Relaxed structures: AlBN2

The amount of Si in AlBN2 was varied, by putting it in place of one B atom (site 1 of 4) in cells of 48 and 16 atoms. In each cell the atoms and the lattice relaxed.

AlBN2 (P3m1), relaxed in r2SCAN:
{"group": "P3m1", "cell": {"a": 2.841, "c": 18.675}, "sites": [["Al", "1a", 0, 0, 0.4804], ["Al", "1a", 0, 0, 0.7579], ["Al", "1c", "2/3", "1/3", 0.6192], ["Al", "1c", "2/3", "1/3", 0.8966], ["B", "1a", 0, 0, 0.0165], ["B", "1a", 0, 0, 0.2395], ["B", "1c", "2/3", "1/3", 0.1281], ["B", "1c", "2/3", "1/3", 0.351], ["N", "1a", 0, 0, 0.1568], ["N", "1a", 0, 0, 0.3794], ["N", "1a", 0, 0, 0.6587], ["N", "1a", 0, 0, 0.9352], ["N", "1c", "2/3", "1/3", 0.0454], ["N", "1c", "2/3", "1/3", 0.2681], ["N", "1c", "2/3", "1/3", 0.5199], ["N", "1c", "2/3", "1/3", 0.7974]]}

AlBN2 (P3m1), relaxed in PBEsol:
{"group": "P3m1", "cell": {"a": 2.836, "c": 18.723}, "sites": [["Al", "1a", 0, 0, 0.4794], ["Al", "1a", 0, 0, 0.7579], ["Al", "1c", "2/3", "1/3", 0.6187], ["Al", "1c", "2/3", "1/3", 0.897], ["B", "1a", 0, 0, 0.0174], ["B", "1a", 0, 0, 0.2394], ["B", "1c", "2/3", "1/3", 0.1285], ["B", "1c", "2/3", "1/3", 0.3504], ["N", "1a", 0, 0, 0.1568], ["N", "1a", 0, 0, 0.3782], ["N", "1a", 0, 0, 0.6587], ["N", "1a", 0, 0, 0.9364], ["N", "1c", "2/3", "1/3", 0.046], ["N", "1c", "2/3", "1/3", 0.2676], ["N", "1c", "2/3", "1/3", 0.5195], ["N", "1c", "2/3", "1/3", 0.798]]}

AlBN2 (P3m1), relaxed in r2SCAN+D3(BJ)-ATM:
{"group": "P3m1", "cell": {"a": 2.835, "c": 18.644}, "sites": [["Al", "1a", 0, 0, 0.4804], ["Al", "1a", 0, 0, 0.7578], ["Al", "1c", "2/3", "1/3", 0.6191], ["Al", "1c", "2/3", "1/3", 0.8965], ["B", "1a", 0, 0, 0.0165], ["B", "1a", 0, 0, 0.2396], ["B", "1c", "2/3", "1/3", 0.1281], ["B", "1c", "2/3", "1/3", 0.351], ["N", "1a", 0, 0, 0.1567], ["N", "1a", 0, 0, 0.3794], ["N", "1a", 0, 0, 0.6587], ["N", "1a", 0, 0, 0.9352], ["N", "1c", "2/3", "1/3", 0.0454], ["N", "1c", "2/3", "1/3", 0.2681], ["N", "1c", "2/3", "1/3", 0.52], ["N", "1c", "2/3", "1/3", 0.7974]]}

Si substituting for B (site 1 of 4) in AlBN2 (P3m1), 8.33% Si, spin-polarized, relaxed in r2SCAN:
{"group": "P31m", "cell": {"a": 4.963, "c": 18.706}, "sites": [["Al", "1a", 0, 0, 0.4793], ["Al", "1a", 0, 0, 0.7577], ["Al", "2b", "1/3", "2/3", 0.483], ["Al", "2b", "1/3", "2/3", 0.7574], ["Al", "3c", 0, 0.6667, 0.8956], ["Al", "3c", 0, 0.6676, 0.6195], ["B", "1a", 0, 0, 0.0151], ["B", "2b", "1/3", "2/3", 0.0149], ["B", "2b", "1/3", "2/3", 0.2391], ["B", "3c", 0, 0.6437, 0.3532], ["B", "3c", 0, 0.6635, 0.1262], ["N", "1a", 0, 0, 0.1543], ["N", "1a", 0, 0, 0.3753], ["N", "1a", 0, 0, 0.6588], ["N", "1a", 0, 0, 0.9349], ["N", "2b", "1/3", "2/3", 0.1565], ["N", "2b", "1/3", "2/3", 0.3807], ["N", "2b", "1/3", "2/3", 0.6583], ["N", "2b", "1/3", "2/3", 0.9347], ["N", "3c", 0, 0.6358, 0.2696], ["N", "3c", 0, 0.6649, 0.0447], ["N", "3c", 0, 0.6665, 0.7972], ["N", "3c", 0, 0.6691, 0.5195], ["Si", "1a", 0, 0, 0.2487]]}

Si substituting for B (site 1 of 4) in AlBN2 (P3m1), 8.33% Si, spin-polarized, relaxed in PBEsol:
{"group": "P31m", "cell": {"a": 4.954, "c": 18.753}, "sites": [["Al", "1a", 0, 0, 0.4781], ["Al", "1a", 0, 0, 0.7577], ["Al", "2b", "1/3", "2/3", 0.4822], ["Al", "2b", "1/3", "2/3", 0.7574], ["Al", "3c", 0, 0.6667, 0.8961], ["Al", "3c", 0, 0.6677, 0.619], ["B", "1a", 0, 0, 0.0161], ["B", "2b", "1/3", "2/3", 0.0159], ["B", "2b", "1/3", "2/3", 0.2391], ["B", "3c", 0, 0.6432, 0.3525], ["B", "3c", 0, 0.6636, 0.1268], ["N", "1a", 0, 0, 0.1542], ["N", "1a", 0, 0, 0.3732], ["N", "1a", 0, 0, 0.6591], ["N", "1a", 0, 0, 0.936], ["N", "2b", "1/3", "2/3", 0.1564], ["N", "2b", "1/3", "2/3", 0.3797], ["N", "2b", "1/3", "2/3", 0.6585], ["N", "2b", "1/3", "2/3", 0.9357], ["N", "3c", 0, 0.6318, 0.2691], ["N", "3c", 0, 0.6651, 0.0452], ["N", "3c", 0, 0.6665, 0.7977], ["N", "3c", 0, 0.6695, 0.5192], ["Si", "1a", 0, 0, 0.2491]]}

Si substituting for B (site 1 of 4) in AlBN2 (P3m1), 8.33% Si, spin-polarized, relaxed in r2SCAN+D3(BJ)-ATM:
{"group": "P31m", "cell": {"a": 4.952, "c": 18.675}, "sites": [["Al", "1a", 0, 0, 0.4792], ["Al", "1a", 0, 0, 0.7576], ["Al", "2b", "1/3", "2/3", 0.483], ["Al", "2b", "1/3", "2/3", 0.7574], ["Al", "3c", 0, 0.6667, 0.8955], ["Al", "3c", 0, 0.6676, 0.6195], ["B", "1a", 0, 0, 0.0151], ["B", "2b", "1/3", "2/3", 0.0149], ["B", "2b", "1/3", "2/3", 0.2392], ["B", "3c", 0, 0.644, 0.3533], ["B", "3c", 0, 0.6635, 0.1263], ["N", "1a", 0, 0, 0.1542], ["N", "1a", 0, 0, 0.3752], ["N", "1a", 0, 0, 0.6588], ["N", "1a", 0, 0, 0.9349], ["N", "2b", "1/3", "2/3", 0.1565], ["N", "2b", "1/3", "2/3", 0.3808], ["N", "2b", "1/3", "2/3", 0.6583], ["N", "2b", "1/3", "2/3", 0.9347], ["N", "3c", 0, 0.6358, 0.2696], ["N", "3c", 0, 0.665, 0.0447], ["N", "3c", 0, 0.6665, 0.7972], ["N", "3c", 0, 0.6691, 0.5195], ["Si", "1a", 0, 0, 0.2487]]}

Si substituting for B (site 1 of 4) in AlBN2 (P3m1), 25% Si, spin-polarized, relaxed in r2SCAN:
16
Lattice="2.8795 0 0 -1.4398 2.4937 0 0 0 19.2457" pbc="T T T"
B 0 0 0.13
N 1.44 0.831 0.668
B 1.44 0.831 2.214
N 0 0 2.738
Si 0 0 4.592
N 1.44 0.831 5.468
B 1.44 0.831 7.009
N 0 0 7.531
Al 0 0 9.423
N 1.44 0.831 10.142
Al 1.44 0.831 12.002
N 0 0 12.721
Al 0 0 14.58
N 1.44 0.831 15.299
Al 1.44 0.831 17.158
N 0 0 17.858

Si substituting for B (site 1 of 4) in AlBN2 (P3m1), 25% Si, spin-polarized, relaxed in PBEsol (doubtful):
16
Lattice="2.8747 0 0 -1.4374 2.4896 0 0 0 19.252" pbc="T T T"
B 0 0 0.16
N 1.437 0.83 0.702
B 1.437 0.83 2.239
N 0 0 2.777
Si 0 0 4.591
N 1.437 0.83 5.422
B 1.437 0.83 6.982
N 0 0 7.485
Al 0 0 9.398
N 1.437 0.83 10.127
Al 1.437 0.83 11.989
N 0 0 12.725
Al 0 0 14.582
N 1.437 0.83 15.321
Al 1.437 0.83 17.175
N 0 0 17.903

Si substituting for B (site 1 of 4) in AlBN2 (P3m1), 25% Si, spin-polarized, relaxed in r2SCAN+D3(BJ)-ATM:
16
Lattice="2.873 0 0 -1.4365 2.4881 0 0 0 19.212" pbc="T T T"
B 0 0 0.13
N 1.437 0.829 0.666
B 1.437 0.829 2.21
N 0 0 2.733
Si 0 0 4.584
N 1.437 0.829 5.458
B 1.437 0.829 6.997
N 0 0 7.518
Al 0 0 9.406
N 1.437 0.829 10.125
Al 1.437 0.829 11.981
N 0 0 12.699
Al 0 0 14.553
N 1.437 0.829 15.273
Al 1.437 0.829 17.126
N 0 0 17.827
